SrZn2SiAs (I4mm)

SrZn2SiAs was derived from SrPd2SiAs (I4mm) by replacing Pd by Zn.

Structure relaxed by r2SCAN in a DFT program. Relaxed separately: the hybrid HSE06.

Computing times, on virtual CPUs of a shared AMD EPYC server
Method | k-points | One run
r2SCAN | 8×8×8 | 41 s on 1 CPU
r2SCAN+rVV10 | 8×8×8 | 32 s on 1 CPU
HSE06 | 7×7×7 | 38 s on 4 CPUs
HSE12s | 7×7×7 | 46 s on 4 CPUs
One run is the wall time to compute the 5-atom cell from scratch, at fixed geometry with those k-points, plus any analysis of its bands, orbitals and charges, which differs between methods.

A machine-learned potential finds that this structure, once disturbed, distorts and gains at least 17 meV per atom. The plasma energy is the unscreened one, from the bands' slopes on the Fermi surface, which was sampled on a fine grid of its own, and not on the k-mesh. It is not the plasmon's energy, which is shifted by transitions between bands. Among metals that have been measured, Drude fits to optical data mostly come within 10% of such values for simple and noble metals. They are up to about 40% lower for transition metals and their compounds, and lower still for strongly correlated ones. The mean over directions is a root mean square, and can be far from the value in any one direction: here the values in the basal plane and along c differ by a factor of up to 1.9. The product ρλ of resistivity and mean free path follows from the Fermi surface alone, which was sampled on a fine grid of its own, and not on the k-mesh. It assumes one mean free path λ for all electrons, and gives neither ρ nor λ by itself. The smaller it is, the less resistivity a thin film's or wire's surfaces add. As a guide to real films it is rough: among metals that have been measured, fits to resistivity against thickness match it for some, and are larger for most, at times tenfold. The mean over directions is a harmonic one, and can be far from the value in any one direction: here the values in the basal plane and along c differ by a factor of up to 3.1. HSE06 tends to make a metal's bands too wide and its moments too large, so a GGA is often nearer to measurement.

The crystal is tetragonal (I4mm). Its primitive cell in JSON:
{"lattice_angstrom": [[-4.2193, 0.0, 0.0], [0.0, 4.2193, 0.0], [2.1097, -2.1097, -5.7015]], "species": ["Si", "As", "Sr", "Zn", "Zn"], "fractional": [[0.3671, 0.3671, 0.7342], [0.6093, 0.6093, 0.2185], [0.9988, 0.9988, 0.9976], [0.7559, 0.2559, 0.5119], [0.2559, 0.7559, 0.5119]]}

At 0 K, PBEsol in a DFT program finds no imaginary vibration at the zone centre, though the machine-learned potential PET-OMAD-S finds it unstable, with imaginary vibration in a supercell of 40 atoms (down to 94i cm⁻¹).

Method | Formation energy (eV/atom) | Volume per atom (Å³) | Drude plasma energy (mean over directions), in eV | Resistivity times mean free path, ρλ (mean over directions), in 10⁻¹⁶ Ω m²
r2SCAN | −0.438 | 20.30 | 4.43 | 17.4
HSE06 | −0.403 | 20.54 | n/a | n/a

It has no band gap in r2SCAN. It has none in HSE06 or HSE12s either.